Computed properties of Ga4BiSb3 (I4mm)

Ga4BiSb3 was built from InBi (P4/nmm) by replacing In by Ga, then replacing 75% of the Bi by Sb in an ordered pattern. Relaxed with PBE (VASP) in place of PBE (our DFT code), this cell has proportions that differ by 2%, so its geometry is uncertain.

Our DFT code relaxed the cell in PBE, with our DFT code's soft PAW datasets, plane waves to 420 eV, Gaussian smearing of 0.1 eV.

Computing times, on virtual CPUs of a shared Intel Xeon (Granite Rapids) server
Method | k-points | One run
PBE (our DFT code) | 7×7×7 | 2.1 min on 1 CPU
One run is the wall time to compute the 8-atom cell from scratch, at fixed geometry with those k-points, plus any analysis of its bands, orbitals and charges, which differs between methods.

The density of states is a broadened average over interpolated bands, and can be 20% or more from the value at the Fermi level itself.

The crystal is tetragonal (I4mm). Its primitive cell in extended XYZ format, in Å:
8
Lattice="-4.545 4.545 0 -4.545 -4.545 0 4.545 0 5.1437" pbc="T T T"
Ga -2.272 -2.272 0.015
Ga -2.273 2.272 0.015
Ga 0 0 0.015
Ga -4.545 0 0.015
Sb -6.817 0 1.724
Sb -2.272 0 1.724
Sb 0 -2.272 3.461
Bi 0 2.272 3.32

Property | PBE
Formation energy (eV/atom) | 0.028
Volume per atom (Å³) | 26.56
Bulk modulus (GPa) | 27
Density of states within 0.4 eV of E_F (states/eV per atom) | 0.36
Shear modulus (GPa) | 9
Debye temperature from elasticity (K) | 132

It has no band gap in PBE, and the states at the Fermi level are mainly Sb p and Ga p. Local-orbital LDA in the program CP2K disagrees on the volume per atom, giving 24.63 Å³. r2SCAN in our DFT code has no result, as it relaxes the crystal to another structure. The machine-learned potential PET-MAD-S 1.6 has no result, as it relaxes the crystal to another structure.

At 0 K, PBE finds no imaginary vibration at the zone centre. In PBE it is unstable against its elements.